Relaxed structures: Pd4Al3Ge

In Pd4Al3Ge, a fraction x of the Pd atoms was replaced by Pt. Every composition used one cell of 8 atoms with 4 of these sites, and the atoms and the lattice relaxed.

Pt4Al3Ge (R3), relaxed in PBEsol (VASP):
{"group": "R3", "cell": {"a": 6.91, "c": 8.507}, "sites": [["Al", "9b", 0.0421, 0.2675, 0.1152], ["Ge", "3a", 0, 0, 0.655], ["Pt", "3a", 0, 0, 0.3401], ["Pt", "9b", 0.1084, 0.7132, 0.5533]]}
